Relaxed structures: MgZn2Te3

In MgZn2Te3, one Te atom in 12 (next to 4 Zn) was replaced by As or Se. All runs used one cell of 24 atoms, in which the atoms and the lattice relaxed.

As substituting for Te (next to 4 Zn) in MgZn2Te3 (P3m1), 1 in 12, relaxed in PBEsol (VASP):
{"group": "P3m1", "cell": {"a": 8.633, "c": 10.798}, "sites": [["As", "1a", 0, 0, 0.0859], ["Mg", "1c", "2/3", "1/3", 0.6654], ["Mg", "3d", 0.1659, 0.3318, 0.662], ["Te", "1b", "1/3", "2/3", 0.7641], ["Te", "1c", "2/3", "1/3", 0.4068], ["Te", "3d", 0.1649, 0.3299, 0.4042], ["Te", "3d", 0.3324, 0.1662, 0.7676], ["Te", "3d", 0.5016, 0.0032, 0.0828], ["Zn", "1a", 0, 0, 0.3075], ["Zn", "1b", "1/3", "2/3", 0.0087], ["Zn", "3d", 0.0016, 0.5008, 0.325], ["Zn", "3d", 0.3079, 0.1539, 0.0123]]}

Se substituting for Te (next to 4 Zn) in MgZn2Te3 (P3m1), 1 in 12, relaxed in PBEsol (VASP):
{"group": "P3m1", "cell": {"a": 8.675, "c": 10.743}, "sites": [["Mg", "1c", "2/3", "1/3", 0.6709], ["Mg", "3d", 0.1658, 0.3316, 0.6617], ["Se", "1a", 0, 0, 0.0831], ["Te", "1b", "1/3", "2/3", 0.7602], ["Te", "1c", "2/3", "1/3", 0.4101], ["Te", "3d", 0.1649, 0.3297, 0.4023], ["Te", "3d", 0.3298, 0.1649, 0.7664], ["Te", "3d", 0.5003, 0.0006, 0.0836], ["Zn", "1a", 0, 0, 0.313], ["Zn", "1b", "1/3", "2/3", 0.0059], ["Zn", "3d", 0.3197, 0.1598, 0.011], ["Zn", "3d", 0.5002, 0.0003, 0.3272]]}
